Relaxed structures: Hf6MnSn2

In Hf6MnSn2, one Sn atom in 6 was replaced by Ga or Bi. All runs used one cell of 27 atoms, in which the atoms and the lattice relaxed.

Hf6MnSn2 (P-62m), relaxed in r2SCAN:
{"group": "P-62m", "cell": {"a": 7.955, "c": 3.4}, "sites": [["Hf", "3f", 0, 0.3821, 0], ["Hf", "3g", 0, 0.7569, 0.5], ["Mn", "1a", 0, 0, 0], ["Sn", "2d", "1/3", "2/3", 0.5]]}

Hf6MnSn2 (P-62m), relaxed in PBEsol:
{"group": "P-62m", "cell": {"a": 7.878, "c": 3.385}, "sites": [["Hf", "3f", 0, 0.6187, 0], ["Hf", "3g", 0, 0.2438, 0.5], ["Mn", "1a", 0, 0, 0], ["Sn", "2d", "1/3", "2/3", 0.5]]}

Hf6MnSn2 (P-62m), relaxed in r2SCAN+rVV10:
{"group": "P-62m", "cell": {"a": 7.938, "c": 3.376}, "sites": [["Hf", "3f", 0, 0.618, 0], ["Hf", "3g", 0, 0.2438, 0.5], ["Mn", "1a", 0, 0, 0], ["Sn", "2d", "1/3", "2/3", 0.5]]}

Hf6MnSn2 (P-62m), relaxed in HSE06:
{"group": "P-62m", "cell": {"a": 8.031, "c": 3.359}, "sites": [["Hf", "3f", 0, 0.3819, 0], ["Hf", "3g", 0, 0.7587, 0.5], ["Mn", "1a", 0, 0, 0], ["Sn", "2d", "1/3", "2/3", 0.5]]}

Ga substituting for Sn in Hf6MnSn2 (P-62m), 1 in 6, relaxed in r2SCAN:
{"group": "P-6", "cell": {"a": 7.948, "c": 10.098}, "sites": [["Ga", "1a", 0, 0, 0], ["Hf", "3j", 0.4195, 0.3316, 0], ["Hf", "3k", 0.0502, 0.3332, 0.5], ["Hf", "6l", 0.0465, 0.3262, 0.1615], ["Hf", "6l", 0.4238, 0.334, 0.3327], ["Mn", "1f", "2/3", "1/3", 0.5], ["Mn", "2i", "2/3", "1/3", 0.1652], ["Sn", "1c", "1/3", "2/3", 0], ["Sn", "2g", 0, 0, 0.3302], ["Sn", "2h", "1/3", "2/3", 0.329]]}

Ga substituting for Sn in Hf6MnSn2 (P-62m), 1 in 6, relaxed in PBEsol:
{"group": "P-6", "cell": {"a": 7.881, "c": 10.026}, "sites": [["Ga", "1a", 0, 0, 0], ["Hf", "3j", 0.4181, 0.3314, 0], ["Hf", "3k", 0.0495, 0.3332, 0.5], ["Hf", "6l", 0.0461, 0.3264, 0.1615], ["Hf", "6l", 0.4233, 0.334, 0.3325], ["Mn", "1f", "2/3", "1/3", 0.5], ["Mn", "2i", "2/3", "1/3", 0.1646], ["Sn", "1c", "1/3", "2/3", 0], ["Sn", "2g", 0, 0, 0.3305], ["Sn", "2h", "1/3", "2/3", 0.3293]]}

Ga substituting for Sn in Hf6MnSn2 (P-62m), 1 in 6, relaxed in HSE06:
{"group": "P-6", "cell": {"a": 7.988, "c": 10.077}, "sites": [["Ga", "1a", 0, 0, 0], ["Hf", "3j", 0.4221, 0.3321, 0], ["Hf", "3k", 0.05, 0.3325, 0.5], ["Hf", "6l", 0.0464, 0.3268, 0.1618], ["Hf", "6l", 0.425, 0.3338, 0.3331], ["Mn", "1f", "2/3", "1/3", 0.5], ["Mn", "2i", "2/3", "1/3", 0.1659], ["Sn", "1c", "1/3", "2/3", 0], ["Sn", "2g", 0, 0, 0.3292], ["Sn", "2h", "1/3", "2/3", 0.3293]]}

Bi substituting for Sn in Hf6MnSn2 (P-62m), 1 in 6, relaxed in r2SCAN:
{"group": "P-6", "cell": {"a": 7.925, "c": 10.336}, "sites": [["Bi", "1a", 0, 0, 0], ["Hf", "3j", 0.4276, 0.3365, 0], ["Hf", "3k", 0.0498, 0.3365, 0.5], ["Hf", "6l", 0.05, 0.3339, 0.1691], ["Hf", "6l", 0.424, 0.3332, 0.3332], ["Mn", "1f", "2/3", "1/3", 0.5], ["Mn", "2i", "2/3", "1/3", 0.167], ["Sn", "1c", "1/3", "2/3", 0], ["Sn", "2g", 0, 0, 0.3379], ["Sn", "2h", "1/3", "2/3", 0.3331]]}

Bi substituting for Sn in Hf6MnSn2 (P-62m), 1 in 6, relaxed in PBEsol:
{"group": "P-6", "cell": {"a": 7.864, "c": 10.251}, "sites": [["Bi", "1a", 0, 0, 0], ["Hf", "3j", 0.427, 0.3364, 0], ["Hf", "3k", 0.0481, 0.3357, 0.5], ["Hf", "6l", 0.0488, 0.3342, 0.1691], ["Hf", "6l", 0.4231, 0.3332, 0.3333], ["Mn", "1f", "2/3", "1/3", 0.5], ["Mn", "2i", "2/3", "1/3", 0.1671], ["Sn", "1c", "1/3", "2/3", 0], ["Sn", "2g", 0, 0, 0.3374], ["Sn", "2h", "1/3", "2/3", 0.3336]]}

Bi substituting for Sn in Hf6MnSn2 (P-62m), 1 in 6, relaxed in r2SCAN+rVV10:
{"group": "P-6", "cell": {"a": 7.901, "c": 10.278}, "sites": [["Bi", "1a", 0, 0, 0], ["Hf", "3j", 0.4266, 0.3364, 0], ["Hf", "3k", 0.0499, 0.3364, 0.5], ["Hf", "6l", 0.0501, 0.3338, 0.169], ["Hf", "6l", 0.4231, 0.3332, 0.3332], ["Mn", "1f", "2/3", "1/3", 0.5], ["Mn", "2i", "2/3", "1/3", 0.1668], ["Sn", "1c", "1/3", "2/3", 0], ["Sn", "2g", 0, 0, 0.3379], ["Sn", "2h", "1/3", "2/3", 0.3332]]}

Bi substituting for Sn in Hf6MnSn2 (P-62m), 1 in 6, relaxed in HSE06:
{"group": "P-6", "cell": {"a": 7.98, "c": 10.247}, "sites": [["Bi", "1a", 0, 0, 0], ["Hf", "3j", 0.428, 0.3363, 0], ["Hf", "3k", 0.0502, 0.3374, 0.5], ["Hf", "6l", 0.0501, 0.3331, 0.1691], ["Hf", "6l", 0.4253, 0.3333, 0.333], ["Mn", "1f", "2/3", "1/3", 0.5], ["Mn", "2i", "2/3", "1/3", 0.1664], ["Sn", "1c", "1/3", "2/3", 0], ["Sn", "2g", 0, 0, 0.3389], ["Sn", "2h", "1/3", "2/3", 0.3327]]}
